Relaxed structures: LaZnAsO

In LaZnAsO, one Zn atom in 8 was replaced by Cu, Cd or Hg. All runs used one cell of 32 atoms, in which the atoms and the lattice relaxed.

LaZnAsO (P4/nmm), relaxed in r2SCAN+D3(BJ)+SOC:
{"group": "P4/nmm", "origin": 2, "cell": {"a": 4.071, "c": 9.016}, "sites": [["As", "2c", 0.25, 0.25, 0.8302], ["La", "2c", 0.25, 0.25, 0.3647], ["O", "2b", 0.25, 0.75, 0.5], ["Zn", "2a", 0.25, 0.75, 0]]}

Cu substituting for Zn in LaZnAsO (P4/nmm), 1 in 8, relaxed in r2SCAN:
{"group": "I-4m2", "cell": {"a": 8.145, "c": 18.257}, "sites": [["As", "8i", 0, 0.2471, 0.0849], ["As", "8i", 0, 0.2515, 0.5827], ["Cu", "2a", 0, 0, 0], ["La", "8i", 0, 0.25, 0.8174], ["La", "8i", 0, 0.2502, 0.317], ["O", "2c", 0, 0.5, 0.25], ["O", "2d", 0, 0.5, 0.75], ["O", "4e", 0, 0, 0.2503], ["O", "8h", 0.25, 0.25, 0.75], ["Zn", "2b", 0, 0, 0.5], ["Zn", "4f", 0, 0.5, 0.0025], ["Zn", "8g", 0.2435, 0.2435, 0]]}

Cu substituting for Zn in LaZnAsO (P4/nmm), 1 in 8, relaxed in PBEsol:
{"group": "I-4m2", "cell": {"a": 8.071, "c": 17.895}, "sites": [["As", "8i", 0, 0.2461, 0.0871], ["As", "8i", 0, 0.2518, 0.5847], ["Cu", "2a", 0, 0, 0], ["La", "8i", 0, 0.2497, 0.8182], ["La", "8i", 0, 0.2505, 0.3181], ["O", "2c", 0, 0.5, 0.25], ["O", "2d", 0, 0.5, 0.75], ["O", "4e", 0, 0, 0.2506], ["O", "8h", 0.2499, 0.2501, 0.25], ["Zn", "2b", 0, 0, 0.5], ["Zn", "4f", 0, 0.5, 0.0031], ["Zn", "8g", 0.2436, 0.2436, 0]]}

Cu substituting for Zn in LaZnAsO (P4/nmm), 1 in 8, relaxed in r2SCAN+D3(BJ)+SOC:
{"group": "I-4m2", "cell": {"a": 8.107, "c": 18.068}, "sites": [["As", "8i", 0, 0.247, 0.0855], ["As", "8i", 0, 0.2515, 0.5833], ["Cu", "2a", 0, 0, 0], ["La", "8i", 0, 0.25, 0.8181], ["La", "8i", 0, 0.2502, 0.3178], ["O", "2c", 0, 0.5, 0.25], ["O", "2d", 0, 0.5, 0.75], ["O", "4e", 0, 0, 0.2503], ["O", "8h", 0.25, 0.25, 0.75], ["Zn", "2b", 0, 0, 0.5], ["Zn", "4f", 0, 0.5, 0.0026], ["Zn", "8g", 0.2437, 0.2437, 0]]}

Cd substituting for Zn in LaZnAsO (P4/nmm), 1 in 8, relaxed in r2SCAN:
{"group": "I-4m2", "cell": {"a": 8.219, "c": 18.267}, "sites": [["As", "8i", 0, 0.2495, 0.5846], ["As", "8i", 0, 0.2613, 0.0869], ["Cd", "2a", 0, 0, 0], ["La", "8i", 0, 0.2497, 0.316], ["La", "8i", 0, 0.2502, 0.8165], ["O", "2c", 0, 0.5, 0.25], ["O", "2d", 0, 0.5, 0.75], ["O", "4e", 0, 0, 0.249], ["O", "8h", 0.2493, 0.2507, 0.75], ["Zn", "2b", 0, 0, 0.5], ["Zn", "4f", 0, 0.5, 0.5009], ["Zn", "8g", 0.2475, 0.2475, 0.5]]}

Cd substituting for Zn in LaZnAsO (P4/nmm), 1 in 8, relaxed in PBEsol:
{"group": "I-4m2", "cell": {"a": 8.144, "c": 17.921}, "sites": [["As", "8i", 0, 0.2493, 0.5868], ["As", "8i", 0, 0.2612, 0.0889], ["Cd", "2a", 0, 0, 0], ["La", "8i", 0, 0.2494, 0.3168], ["La", "8i", 0, 0.2504, 0.8176], ["O", "2c", 0, 0.5, 0.25], ["O", "2d", 0, 0.5, 0.75], ["O", "4e", 0, 0, 0.2488], ["O", "8h", 0.2493, 0.2507, 0.75], ["Zn", "2b", 0, 0, 0.5], ["Zn", "4f", 0, 0.5, 0.5012], ["Zn", "8g", 0.2475, 0.2475, 0.5]]}

Cd substituting for Zn in LaZnAsO (P4/nmm), 1 in 8, relaxed in r2SCAN+D3(BJ)+SOC:
{"group": "I-4m2", "cell": {"a": 8.18, "c": 18.085}, "sites": [["As", "8i", 0, 0.2494, 0.5852], ["As", "8i", 0, 0.2612, 0.0874], ["Cd", "2a", 0, 0, 0], ["La", "8i", 0, 0.2495, 0.3166], ["La", "8i", 0, 0.2504, 0.8173], ["O", "2c", 0, 0.5, 0.25], ["O", "2d", 0, 0.5, 0.75], ["O", "4e", 0, 0, 0.2489], ["O", "8h", 0.2492, 0.2508, 0.75], ["Zn", "2b", 0, 0, 0.5], ["Zn", "4f", 0, 0.5, 0.5009], ["Zn", "8g", 0.2476, 0.2476, 0.5]]}

Hg substituting for Zn in LaZnAsO (P4/nmm), 1 in 8, relaxed in r2SCAN:
{"group": "I-4m2", "cell": {"a": 8.221, "c": 18.26}, "sites": [["As", "8i", 0, 0.2496, 0.5846], ["As", "8i", 0, 0.2635, 0.0877], ["Hg", "2a", 0, 0, 0], ["La", "8i", 0, 0.249, 0.3156], ["La", "8i", 0, 0.2505, 0.8169], ["O", "2c", 0, 0.5, 0.25], ["O", "2d", 0, 0.5, 0.75], ["O", "4e", 0, 0, 0.2485], ["O", "8h", 0.249, 0.251, 0.75], ["Zn", "2b", 0, 0, 0.5], ["Zn", "4f", 0, 0.5, 0.5007], ["Zn", "8g", 0.2473, 0.2473, 0.5]]}

Hg substituting for Zn in LaZnAsO (P4/nmm), 1 in 8, relaxed in PBEsol:
{"group": "I-4m2", "cell": {"a": 8.147, "c": 17.91}, "sites": [["As", "8i", 0, 0.2495, 0.5868], ["As", "8i", 0, 0.2634, 0.0897], ["Hg", "2a", 0, 0, 0], ["La", "8i", 0, 0.2487, 0.3164], ["La", "8i", 0, 0.2506, 0.818], ["O", "2c", 0, 0.5, 0.25], ["O", "2d", 0, 0.5, 0.75], ["O", "4e", 0, 0, 0.2483], ["O", "8h", 0.249, 0.251, 0.75], ["Zn", "2b", 0, 0, 0.5], ["Zn", "4f", 0, 0.5, 0.5009], ["Zn", "8g", 0.2473, 0.2473, 0.5]]}

Hg substituting for Zn in LaZnAsO (P4/nmm), 1 in 8, relaxed in r2SCAN+D3(BJ)+SOC:
{"group": "I-4m2", "cell": {"a": 8.181, "c": 18.072}, "sites": [["As", "8i", 0, 0.2496, 0.5851], ["As", "8i", 0, 0.263, 0.0882], ["Hg", "2a", 0, 0, 0], ["La", "8i", 0, 0.2488, 0.3163], ["La", "8i", 0, 0.2506, 0.8178], ["O", "2c", 0, 0.5, 0.25], ["O", "2d", 0, 0.5, 0.75], ["O", "4e", 0, 0, 0.2484], ["O", "8h", 0.249, 0.251, 0.75], ["Zn", "2b", 0, 0, 0.5], ["Zn", "4f", 0, 0.5, 0.5007], ["Zn", "8g", 0.2476, 0.2476, 0.5]]}
